Monoclinic Sc2InGaS6 from first principles

This crystal was built from ScInS3 (P21/m) by replacing 50% of the In by Ga in an ordered pattern.

Method
HSE06+D3: hybrid DFT (VASP), gave the structure
r2SCAN+D3(BJ): meta-GGA DFT (our DFT code), relaxed for itself

Computing times, on virtual CPUs of a shared AMD EPYC server
Method | k-points | One run
HSE06+D3 (VASP) | 2×3×2 | not given
r2SCAN+D3(BJ) (our DFT code) | 4×6×3 | 83 s on 1 CPU
r2SCAN+rVV10 (VASP) | 4×6×3 | not given
DD-PBE0 (our DFT code) | 2×4×2 | 83 s on 1 CPU
One run is the wall time to compute the 10-atom cell from scratch, at fixed geometry with those k-points, plus any analysis of its bands, orbitals and charges, which differs between methods. One run of DD-PBE0 (our DFT code) leaves out the run for its permittivity. Semilocal runs correct the energies, forces and stresses of HSE06+D3 (VASP) for a coarse k-mesh, and a single run's time leaves them out.

The formation energy's elemental references include the S8 molecule. HSE06+D3 (VASP): In tests on layered crystals, this functional mostly had a layer's own lattice within 1%, but put the layers 2 to 3% too far apart. The HSE06+D3 k-mesh is coarse, which can put its gap about 0.1 eV off.

Structure
{"space_group": "Pm (No. 6)", "abc_angstrom": [6.33, 3.768, 10.137], "angles": [90, 97.79, 90], "sites": [["S", "1b", 0.1833, 0.5, 0.7268], ["S", "1a", 0.8432, 0, 0.2738], ["S", "1b", 0.2946, 0.5, 0.3712], ["S", "1a", 0.6693, 0, 0.638], ["S", "1b", 0.7699, 0.5, 0.9299], ["S", "1a", 0.2274, 0, 0.0581], ["Sc", "1b", 0.01, 0.5, 0.1573], ["Sc", "1a", 0.9949, 0, 0.8321], ["Ga", "1b", 0.5356, 0.5, 0.7299], ["In", "1a", 0.4718, 0, 0.2828]]}

Stability
At 0 K, HSE06+D3 finds no imaginary vibration at the zone centre, though the machine-learned potential PET-OMat-S+D3(BJ) finds it unstable against strain. Its HSE06+D3 energy of mixing from ScInS3 and ScGaS3 in the P21/m structure is +8 meV/atom.

Properties
Property | HSE06+D3 | r2SCAN+D3(BJ)
Band gap (eV) | 2.84 | 2.03
Formation energy (eV/atom) | n/a | −1.519
Volume per atom (Å³) | 23.95 | 23.56

In HSE06+D3 the gap is direct; the valence edge is mainly S p; the conduction edge is mainly Sc d and Ga s. SCAN+rVV10 in the program VASP has no result, as its relaxation didn't settle in 14 steps.